Relaxed structures: PtO2

Biaxial strain was applied to PtO2 in the (0001) plane. Positive strain is tensile. The atoms and the rest of the lattice relaxed, so that the only stress is the imposed one.

PtO2 (P63mc), relaxed in r2SCAN+D3(BJ) (VASP):
{"group": "P6_3mc", "cell": {"a": 3.128, "c": 8.308}, "sites": [["O", "2a", 0, 0, 0.1127], ["O", "2b", "1/3", "2/3", 0.3874], ["Pt", "2b", "1/3", "2/3", 0.9999]]}

PtO2 (P63mc), relaxed in rev-vdW-DF2 (VASP):
{"group": "P6_3mc", "cell": {"a": 3.149, "c": 8.352}, "sites": [["O", "2a", 0, 0, 0.1127], ["O", "2b", "1/3", "2/3", 0.3874], ["Pt", "2b", "1/3", "2/3", 0.9999]]}

PtO2 (P63mc), relaxed in r2SCAN+rVV10 (VASP):
{"group": "P6_3mc", "cell": {"a": 3.13, "c": 8.227}, "sites": [["O", "2a", 0, 0, 0.1139], ["O", "2b", "1/3", "2/3", 0.3863], ["Pt", "2b", "1/3", "2/3", 0.9999]]}

PtO2 (P63mc), relaxed in LDA (SIESTA):
{"group": "P6_3mc", "cell": {"a": 3.109, "c": 7.944}, "sites": [["O", "2a", 0, 0, 0.1163], ["O", "2b", "1/3", "2/3", 0.3839], ["Pt", "2b", "1/3", "2/3", 0.9999]]}

PtO2 (P63mc), -2% biaxial strain in the (0001) plane, relaxed in r2SCAN+D3(BJ) (VASP):
{"group": "P6_3mc", "cell": {"a": 3.066, "c": 8.522}, "sites": [["O", "2a", 0, 0, 0.1147], ["O", "2b", "1/3", "2/3", 0.3854], ["Pt", "2b", "1/3", "2/3", 0.9999]]}

PtO2 (P63mc), -2% biaxial strain in the (0001) plane, relaxed in rev-vdW-DF2 (VASP):
{"group": "P6_3mc", "cell": {"a": 3.086, "c": 8.563}, "sites": [["O", "2a", 0, 0, 0.1147], ["O", "2b", "1/3", "2/3", 0.3853], ["Pt", "2b", "1/3", "2/3", 0.9999]]}

PtO2 (P63mc), -2% biaxial strain in the (0001) plane, relaxed in LDA (SIESTA):
{"group": "P6_3mc", "cell": {"a": 3.046, "c": 8.138}, "sites": [["O", "2a", 0, 0, 0.1185], ["O", "2b", "1/3", "2/3", 0.3816], ["Pt", "2b", "1/3", "2/3", 0.9999]]}

PtO2 (P63mc), -1% biaxial strain in the (0001) plane, relaxed in r2SCAN+D3(BJ) (VASP):
{"group": "P6_3mc", "cell": {"a": 3.097, "c": 8.412}, "sites": [["O", "2a", 0, 0, 0.1137], ["O", "2b", "1/3", "2/3", 0.3864], ["Pt", "2b", "1/3", "2/3", 0.9999]]}

PtO2 (P63mc), -1% biaxial strain in the (0001) plane, relaxed in rev-vdW-DF2 (VASP):
{"group": "P6_3mc", "cell": {"a": 3.117, "c": 8.455}, "sites": [["O", "2a", 0, 0, 0.1137], ["O", "2b", "1/3", "2/3", 0.3864], ["Pt", "2b", "1/3", "2/3", 0.9999]]}

PtO2 (P63mc), -1% biaxial strain in the (0001) plane, relaxed in LDA (SIESTA):
{"group": "P6_3mc", "cell": {"a": 3.077, "c": 8.042}, "sites": [["O", "2a", 0, 0, 0.1174], ["O", "2b", "1/3", "2/3", 0.3828], ["Pt", "2b", "1/3", "2/3", 0.9999]]}

PtO2 (P63mc), +1% biaxial strain in the (0001) plane, relaxed in r2SCAN+D3(BJ) (VASP):
{"group": "P6_3mc", "cell": {"a": 3.16, "c": 8.207}, "sites": [["O", "2a", 0, 0, 0.1117], ["O", "2b", "1/3", "2/3", 0.3884], ["Pt", "2b", "1/3", "2/3", 0.9999]]}

PtO2 (P63mc), +1% biaxial strain in the (0001) plane, relaxed in rev-vdW-DF2 (VASP):
{"group": "P6_3mc", "cell": {"a": 3.18, "c": 8.252}, "sites": [["O", "2a", 0, 0, 0.1117], ["O", "2b", "1/3", "2/3", 0.3884], ["Pt", "2b", "1/3", "2/3", 0]]}

PtO2 (P63mc), +1% biaxial strain in the (0001) plane, relaxed in LDA (SIESTA):
{"group": "P6_3mc", "cell": {"a": 3.14, "c": 7.852}, "sites": [["O", "2a", 0, 0, 0.1152], ["O", "2b", "1/3", "2/3", 0.385], ["Pt", "2b", "1/3", "2/3", 0.9999]]}

PtO2 (P63mc), +2% biaxial strain in the (0001) plane, relaxed in r2SCAN+D3(BJ) (VASP):
{"group": "P6_3mc", "cell": {"a": 3.191, "c": 8.112}, "sites": [["O", "2a", 0, 0, 0.1107], ["O", "2b", "1/3", "2/3", 0.3894], ["Pt", "2b", "1/3", "2/3", 0.9999]]}

PtO2 (P63mc), +2% biaxial strain in the (0001) plane, relaxed in rev-vdW-DF2 (VASP):
{"group": "P6_3mc", "cell": {"a": 3.212, "c": 8.157}, "sites": [["O", "2a", 0, 0, 0.1106], ["O", "2b", "1/3", "2/3", 0.3894], ["Pt", "2b", "1/3", "2/3", 0]]}

PtO2 (P63mc), +2% biaxial strain in the (0001) plane, relaxed in r2SCAN+rVV10 (VASP):
{"group": "P6_3mc", "cell": {"a": 3.193, "c": 8.028}, "sites": [["O", "2a", 0, 0, 0.1118], ["O", "2b", "1/3", "2/3", 0.3883], ["Pt", "2b", "1/3", "2/3", 0.9999]]}

PtO2 (P63mc), +2% biaxial strain in the (0001) plane, relaxed in LDA (SIESTA):
{"group": "P6_3mc", "cell": {"a": 3.171, "c": 7.756}, "sites": [["O", "2a", 0, 0, 0.1141], ["O", "2b", "1/3", "2/3", 0.386], ["Pt", "2b", "1/3", "2/3", 0.9999]]}

PtO2 (P63mc), +2% biaxial strain in the (0001) plane, other dimensions held, relaxed in r2SCAN+D3(BJ) (VASP):
{"group": "P6_3mc", "cell": {"a": 3.191, "c": 8.308}, "sites": [["O", "2a", 0, 0, 0.1084], ["O", "2b", "1/3", "2/3", 0.3916], ["Pt", "2b", "1/3", "2/3", 0.9999]]}

PtO2 (P63mc), +2% biaxial strain in the (0001) plane, other dimensions held, relaxed in rev-vdW-DF2 (VASP):
{"group": "P6_3mc", "cell": {"a": 3.212, "c": 8.352}, "sites": [["O", "2a", 0, 0, 0.1083], ["O", "2b", "1/3", "2/3", 0.3917], ["Pt", "2b", "1/3", "2/3", 0]]}

PtO2 (P63mc), +2% biaxial strain in the (0001) plane, other dimensions held, relaxed in LDA (SIESTA):
{"group": "P6_3mc", "cell": {"a": 3.171, "c": 7.943}, "sites": [["O", "2a", 0, 0, 0.1118], ["O", "2b", "1/3", "2/3", 0.3883], ["Pt", "2b", "1/3", "2/3", 0.9999]]}
